Relaxed structures: V2ZnN

One point defect at a time was put into V2ZnN: N vacancy; Zn vacancy; V-on-Zn antisite. The perfect cell has 28 atoms. Its lattice was held, and the atoms relaxed.

V2ZnN (R-3m), relaxed in r2SCAN+D3(BJ):
{"group": "R-3m", "cell": {"a": 2.844, "c": 19.366}, "sites": [["N", "3b", 0, 0, 0.5], ["V", "6c", 0, 0, 0.2226], ["Zn", "3a", 0, 0, 0]]}

A neutral N vacancy in V2ZnN (R-3m), 28-atom cell, relaxed in r2SCAN:
{"group": "R-3", "cell": {"a": 7.57, "c": 19.481}, "sites": [["N", "18f", 0.0487, 0.2403, 0.1671], ["V", "6c", 0, 0, 0.2237], ["V", "18f", 0.0444, 0.2247, 0.4452], ["V", "18f", 0.0456, 0.2378, 0.888], ["Zn", "3a", 0, 0, 0], ["Zn", "18f", 0.047, 0.2445, 0.6681]]}

A neutral N vacancy in V2ZnN (R-3m), 28-atom cell, relaxed in PBEsol:
{"group": "R-3", "cell": {"a": 7.553, "c": 19.272}, "sites": [["N", "18f", 0.0497, 0.2417, 0.167], ["V", "6c", 0, 0, 0.2226], ["V", "18f", 0.0449, 0.227, 0.4446], ["V", "18f", 0.0458, 0.2379, 0.8876], ["Zn", "3a", 0, 0, 0], ["Zn", "18f", 0.0473, 0.243, 0.668]]}

A neutral N vacancy in V2ZnN (R-3m), 28-atom cell, relaxed in r2SCAN+D3(BJ):
{"group": "R-3", "cell": {"a": 7.525, "c": 19.366}, "sites": [["N", "18f", 0.049, 0.8086, 0.6671], ["V", "6c", 0, 0, 0.2759], ["V", "18f", 0.0443, 0.8197, 0.9447], ["V", "18f", 0.0458, 0.8079, 0.3884], ["Zn", "3b", 0, 0, 0.5], ["Zn", "18f", 0.0467, 0.8022, 0.1681]]}

A neutral Zn vacancy in V2ZnN (R-3m), 28-atom cell, relaxed in r2SCAN:
{"group": "R-3", "cell": {"a": 7.57, "c": 19.481}, "sites": [["N", "3b", 0, 0, 0.5], ["N", "18f", 0.0462, 0.2396, 0.1677], ["V", "6c", 0, 0, 0.2209], ["V", "18f", 0.0456, 0.2377, 0.4439], ["V", "18f", 0.0457, 0.2354, 0.8889], ["Zn", "18f", 0.0517, 0.2419, 0.6672]]}

A neutral Zn vacancy in V2ZnN (R-3m), 28-atom cell, relaxed in PBEsol:
{"group": "R-3", "cell": {"a": 7.553, "c": 19.272}, "sites": [["N", "3b", 0, 0, 0.5], ["N", "18f", 0.0464, 0.2391, 0.1674], ["V", "6c", 0, 0, 0.2209], ["V", "18f", 0.0462, 0.238, 0.4443], ["V", "18f", 0.0463, 0.2368, 0.8886], ["Zn", "18f", 0.0517, 0.2424, 0.667]]}

A neutral Zn vacancy in V2ZnN (R-3m), 28-atom cell, relaxed in r2SCAN+D3(BJ):
{"group": "R-3", "cell": {"a": 7.525, "c": 19.366}, "sites": [["N", "3b", 0, 0, 0.5], ["N", "18f", 0.046, 0.8064, 0.1677], ["V", "6c", 0, 0, 0.2213], ["V", "18f", 0.0455, 0.8106, 0.8895], ["V", "18f", 0.0457, 0.8079, 0.4435], ["Zn", "18f", 0.0518, 0.8098, 0.6672]]}

A neutral V-on-Zn antisite in V2ZnN (R-3m), 28-atom cell, relaxed in r2SCAN:
{"group": "R-3", "cell": {"a": 7.57, "c": 19.481}, "sites": [["N", "3b", 0, 0, 0.5], ["N", "18f", 0.0483, 0.2381, 0.1666], ["V", "3a", 0, 0, 0], ["V", "6c", 0, 0, 0.2211], ["V", "18f", 0.047, 0.2386, 0.4446], ["V", "18f", 0.0476, 0.2356, 0.8902], ["Zn", "18f", 0.0505, 0.2416, 0.6668]]}

A neutral V-on-Zn antisite in V2ZnN (R-3m), 28-atom cell, relaxed in PBEsol:
{"group": "R-3", "cell": {"a": 7.553, "c": 19.272}, "sites": [["N", "3b", 0, 0, 0.5], ["N", "18f", 0.048, 0.2382, 0.1667], ["V", "3a", 0, 0, 0], ["V", "6c", 0, 0, 0.2211], ["V", "18f", 0.0471, 0.2385, 0.4449], ["V", "18f", 0.0475, 0.2352, 0.8897], ["Zn", "18f", 0.0512, 0.2429, 0.6668]]}

A neutral V-on-Zn antisite in V2ZnN (R-3m), 28-atom cell, relaxed in r2SCAN+D3(BJ):
{"group": "R-3", "cell": {"a": 7.525, "c": 19.366}, "sites": [["N", "3b", 0, 0, 0.5], ["N", "18f", 0.0483, 0.8101, 0.1665], ["V", "3a", 0, 0, 0], ["V", "6c", 0, 0, 0.2215], ["V", "18f", 0.047, 0.8085, 0.4441], ["V", "18f", 0.0476, 0.8119, 0.8906], ["Zn", "18f", 0.0502, 0.8092, 0.6668]]}
